Magnetic moments of Fe5CdO8 (I-4m2)

The starting structure is that of CoZnFe4O8 (F-43m), with Zn replaced by Cd, and Co replaced by Fe.

Method
VASP relaxed the atoms and the lattice in PBE+U, with PBE PAW potentials (O, Fe_pv, Cd), a 520 eV cutoff, Gaussian smearing of 0.05 eV, U = 5.3 eV on Fe d and 5×5×5 k-points along the computed cell's own vectors. r2SCAN was run once at that geometry, with no U, from the same starting spins. The spins are collinear and spin–orbit coupling is left out, so no moment has an orbital part. An atom's moment is the part within a sphere round it, so the atoms' moments needn't add up to the cell's. In a test, such moments on V to Ni lay typically 0.2 to 0.4 μB from measured ordered moments. In a test, a search of spin orders like the one below ended with antiparallel spins for three in four known antiferromagnets, and with parallel ones for seven in eight ferromagnets.

Computing times, on virtual CPUs of a shared Intel Xeon server
Method | k-points | Work | Runs | Total CPU time
PBE+U (VASP) | 5×5×5 | 1 cell of 14 atoms, relaxed | 9 | 94 min
r2SCAN (VASP) | 5×5×5 | 1 cell of 14 atoms, fixed geometry | 1 | 55 min
A total includes any relaxation, mostly from another method's geometry, and further runs for band edges, spin states, other properties or references, whose cells and meshes can differ.

The PBE+U formation energy is against the pure elements, each relaxed by the same method but with no U on Fe. It includes the fitted corrections of Wang et al. (2021) that the Materials Project uses: −0.687 eV for each O and −2.256 eV for each Fe. In a test on known compounds, such values lay typically 0.05 eV per atom from measured enthalpies, and over 0.18 in one case of ten. It doesn't show whether the crystal is stable against other compounds.

Structure
The crystal is tetragonal (I-4m2). Its 14-atom cell in POSCAR format:
Fe5CdO8
1.0
0 4.3295 4.3295
4.4165 0 4.3295
4.4165 4.3295 0
O Fe Cd
8 5 1
Direct
0.5722 0.1449 0.1449
0.138 0.1449 0.1449
0.1449 0.5722 0.138
0.1449 0.138 0.5722
0.1617 0.6102 0.6102
0.618 0.6102 0.6102
0.6102 0.1617 0.618
0.6102 0.618 0.1617
0.8739 0.3753 0.3753
0.3755 0.3753 0.3753
0.3753 0.8739 0.3755
0.3753 0.3755 0.8739
0.75 0.75 0.75
0 0 0

Spin moments in μB, in the same order of atoms:
PBE+U: −0.08 −0.08 0.09 0.09 −0.06 −0.06 0.10 0.10 4.30 4.30 −4.28 −4.28 3.73 0.00
r2SCAN: −0.10 −0.10 0.11 0.11 −0.02 −0.02 0.15 0.15 4.08 4.08 −4.06 −4.06 3.75 0.00

Results
Net spin moment of the 14-atom cell: PBE+U gives 4.00 μB, r2SCAN gives 4.22 μB
Formation energy: PBE+U gives −1.639 eV/atom
Volume: PBE+U gives 11.83 Å³ per atom

In PBE+U the state given has antiparallel spins that don't cancel, and a gap at the computed k-points. Its spins started with sizes of 5 μB on Fe. The crystal was first relaxed from a start with parallel spins, and two other patterns of signs were then tried at that geometry. The lower lay 205 meV per atom of Fe below the first state, so it was relaxed in its turn and is the one given. The first had parallel spins, with a net moment of 24.00 μB for this cell. An order that wasn't tried may lie lower. The relaxation kept the symmetry of the atoms and their starting spins. Any distortions of under 0.02 Å were then averaged out. The crystal started in the space group F-43m and ended in I-4m2. That change may belong to this one state at 0 K, and need not be seen in a sample.